Zr2Co12As7 (P-6)

The starting structure is that of Zr2Co12P7 (P-6), with P replaced by As.

Method
VASP relaxed the atoms and the lattice in PBE, with PBE PAW potentials (Co, As, Zr_sv), a 520 eV cutoff, Gaussian smearing of 0.1 eV and 3×3×7 k-points along the computed cell's own vectors. The spins are collinear and spin–orbit coupling is left out, so no moment has an orbital part. An atom's moment is the part within a sphere round it, so the atoms' moments needn't add up to the cell's. In a test, such moments on V to Ni lay typically 0.2 to 0.4 μB from measured ordered moments.

Computing times, on virtual CPUs of a shared Intel Xeon server
Method | k-points | Work | Runs | Total CPU time
PBE (VASP) | 3×3×7 | 1 cell of 21 atoms, relaxed | 4 | 2.4 h
A total includes any relaxation, mostly from another method's geometry, and further runs for band edges, spin states, other properties or references, whose cells and meshes can differ.

The PBE formation energy is against the pure elements, each relaxed by the same method, and has no fitted corrections. In a test on known compounds, such values lay typically 0.05 eV per atom from measured enthalpies, and over 0.18 in one case of ten. It doesn't show whether the crystal is stable against other compounds.

Structure
The crystal is hexagonal, P-6 (No. 174), with a = 9.269 Å, c = 3.686 Å. These and the sites are of the conventional cell, and the computed one has 21 atoms.

Element | Site | Position | Spin moment in PBE (μB)
Co | 3j | 0.1049, 0.3941, 0 | 0.46
Co | 3k | 0.2317, 0.2810, 1/2 | 0.37
Co | 3j | 0.3874, 0.2108, 0 | 0.42
Co | 3k | 0.5366, 0.1014, 1/2 | 1.01
As | 3k | 0.2567, 0.0410, 1/2 | −0.01
As | 1e | 2/3, 1/3, 0 | −0.03
As | 3j | 0.0764, 0.6236, 0 | −0.01
Zr | 1a | 0, 0, 0 | 0.07
Zr | 1d | 1/3, 2/3, 1/2 | 0.04

Results
Net spin moment of the 21-atom cell: PBE gives 6.65 μB
Formation energy: PBE gives −0.412 eV/atom
Volume: PBE gives 13.06 Å³ per atom

In PBE the state given has parallel spins, and no gap or one of under 0.1 eV. Its spins started with sizes of 2.5 μB on Co. The crystal was first relaxed from a start with parallel spins, and two other patterns of signs were then tried at that geometry. Both ended with much the same moments as the first. An order that wasn't tried may lie lower. The relaxation kept the symmetry of the atoms and their starting spins. Any distortions of under 0.02 Å were then averaged out.